Crystal record: CaNiCl5 (C2/c)

This crystal was modelled from CaTiCl5 (C2/c; itself made from CaTiF5 by substitution) by replacing Ti by Ni.

We optimised the atoms and lattice with plane-wave PBEsol in Quantum ESPRESSO, keeping the symmetry. For comparison we relaxed it with the machine-learned potential PET-OMat-S.

Computing times, on virtual CPUs of a shared server
Method | k-points | One run
PBEsol (Quantum ESPRESSO) | 5×5×4 | 6.3 min on 16 CPUs
PET-OMat-S | n/a | under 1 s on 1 CPU
One run is the wall time to compute the 14-atom cell from scratch, at fixed geometry with those k-points, plus any analysis of its bands, orbitals and charges, which differs between methods.

PBEsol often misses the gap of magnetic compounds like this one. The spins were started parallel, and another order may lie lower.

Formation energy (eV/atom): PBEsol gives −1.286, PET-OMat-S gives −1.393
Spin moment per atom (μB): PBEsol gives 0.03
Volume per atom (Å³): PBEsol gives 22.20, PET-OMat-S gives 23.87
Bulk modulus (GPa): PET-OMat-S gives 27

It has no band gap in PBEsol.

At 0 K, PET-OMat-S finds it unstable, with imaginary vibration in a supercell of 56 atoms (down to 34i cm⁻¹).

Monoclinic, C2/c (No. 15), with a = 10.387 Å, b = 6.939 Å, c = 9.466 Å, β = 114.4°
Cl 8f (0.2139, 0.115, 0.624), 4e (0, 0.067, 1/4), 8f (0.0829, 0.294, 0.008)
Ca 4e (0, 0.464, 1/4)
Ni 4a (0, 0, 0)

Ca has 7 Cl at 2.75 to 3.00 Å; Ni has 6 Cl at 2.19 to 2.41 Å.